Computed properties of TiCoPtZn (F-43m)

TiCoPtZn was modelled from TiCoNiZn (F-43m) by replacing Ni by Pt.

r2SCAN: meta-GGA DFT (our DFT code), gave the structure
HSEsol: hybrid DFT (our DFT code), relaxed for itself
PBEsol: plane-wave DFT (our DFT code), relaxed for itself

Computing times, on virtual CPUs of a shared AMD EPYC server
Method | k-points | One run
r2SCAN (our DFT code) | 11×11×11 | 54 s on 1 CPU
r2SCAN (VASP) | 11×11×11 | not given
PBEsol (our DFT code) | 11×11×11 | 37 s on 1 CPU
r2SCAN+SOC (VASP) | 11×11×11 | not given
HSEsol (our DFT code) | 9×9×9 | 49 s on 8 CPUs
RPA@PBEsol (VASP) | n/a | not given
PBEsol+DMFT (w2dynamics) | 18×18×18 | not given
One run is the wall time to compute the 4-atom cell from scratch, at fixed geometry with those k-points, plus any analysis of its bands, orbitals and charges, which differs between methods. The RPA's time for a cell covers about twenty starts of its program, on the primitive cell and several k-meshes, which count as one run. DMFT's k-points and times are for primitive cells, which can have fewer atoms, and one run covers its bands and all the iterations of its loop.

r2SCAN tends to overstate a metal's moments. HSEsol tends to make a metal's bands too wide and its moments too large, so a GGA is often nearer to measurement. HSEsol is HSE06's screened hybrid on PBEsol in place of PBE. Bulk TiCoPtZn was computed with parallel spins. At its relaxed geometry under PBEsol, one antiparallel start ends about 25 meV per magnetic atom lower, so the moment, gap and stability given are not the ground state's. That test may not hold for r2SCAN, which finds much larger moments.

Formation energy (eV/atom): r2SCAN gives −0.637, PBEsol gives −0.565
Spin moment per atom (μB): r2SCAN gives 0.26, HSEsol gives 0.25, PBEsol gives 0.24
Volume per atom (Å³): r2SCAN gives 13.75, HSEsol gives 13.59, PBEsol gives 13.35
Bulk modulus (GPa): r2SCAN gives 180, PBEsol gives 197

It has no band gap in r2SCAN. It has none in HSEsol either. r2SCAN in the program GPAW has no result, as it didn't converge within the allowed steps. MS2 in the program GPAW has no result, as it didn't converge within the allowed steps. Dynamical mean-field theory (PBEsol+DMFT in w2dynamics; U = 7.3 eV and J = 0.88 eV on Co d; U = 3.7 eV and J = 0.57 eV on Ti d) describes the paramagnet at 600 K. Such results depend on U and J. The paramagnet is a metal whose quasiparticles are damped, so its mass enhancement is rough. It has a mass enhancement of 2.3 and unscreened d moments of up to 0.7 μB.

At 0 K, PBEsol finds no imaginary vibration at the zone centre. The RPA's numerical error is about 5 meV per atom in a crystal with a clear gap and 15 in one without (40 in a magnetic metal), or at times three times that, so it doesn't resolve smaller differences. Its formation energies count from magnetic elements whose own energies can be 0.1 to 0.2 eV per atom off. In RPA@PBEsol (VASP), at the r2SCAN geometry and so with some strain energy, this crystal's formation energy from the elements is −0.563 eV/atom.

Cubic, F-43m (No. 216), with a = 6.037 Å
Ti 4a (0, 0, 0)
Co 4c (1/4, 1/4, 1/4)
Pt 4d (1/4, 1/4, 3/4)
Zn 4b (0, 0, 1/2)